Crystal record: Ni4Bi3AsP4 (P1)

This crystal was modelled from NiAsP (Pca21; itself made from PtAs2 by substitution) by replacing 75% of the As by Bi in an ordered pattern.

How was it computed?
The DFT code relaxed the cell in PBEsol, with the DFT code's soft PAW datasets, plane waves to 420 eV, Gaussian smearing of 0.1 eV. That geometry also served for r2SCAN. A copy was also relaxed with the machine-learned potential PET-OMat-S.

Computing times, on virtual CPUs of a shared Intel Xeon (Granite Rapids) server
Method | k-points | One run
PBEsol | 5×5×5 | 3.3 min on 2 CPUs
r2SCAN | 5×5×5 | 7.3 min on 1 CPU
PET-OMat-S | n/a | under 1 s on 1 CPU
One run is the wall time to compute the 12-atom cell from scratch, at fixed geometry with those k-points, plus any analysis of its bands, orbitals and charges, which differs between methods.

The density of states is a broadened average over interpolated bands, and can be 20% or more from the value at the Fermi level itself. The properties listed below are for a state with no moment on Ni. The formation energy's elemental references include orthorhombic P.

Where are the atoms?
The crystal is triclinic (P1). Its primitive cell in POSCAR format:
Ni4Bi3AsP4
1.0
-5.8789 0.1118 0.0446
-0.1104 5.8101 0.0685
0.0448 -0.0695 -5.9344
P Ni Bi As
4 4 3 1
Direct
0.8871 0.6253 0.6201
0.1301 0.3892 0.1465
0.3649 0.3878 0.6362
0.638 0.6158 0.138
0.9723 0.715 0.0063
0.036 0.2724 0.4858
0.4639 0.3077 0.9897
0.5201 0.7007 0.4855
0.6234 0.1262 0.3685
0.3682 0.8654 0.8737
0.872 0.1476 0.8709
0.1241 0.847 0.379

What does the calculation predict?
Method | Formation energy (eV/atom) | Volume per atom (Å³) | Bulk modulus (GPa) | Density of states within 0.4 eV of E_F (states/eV per atom)
PBEsol | −0.176 | 16.88 | n/a | 0.41
PET-OMat-S | −0.111 | 17.58 | 98 | n/a
r2SCAN | n/a | n/a | n/a | 0.36

It has no band gap in PBEsol.

What is known of its stability?
At 0 K, PET-OMat-S finds no imaginary vibration at the zone centre. Its PBEsol energy of mixing from NiAsP and NiBiP in the Pca21 structure is +34 meV/atom.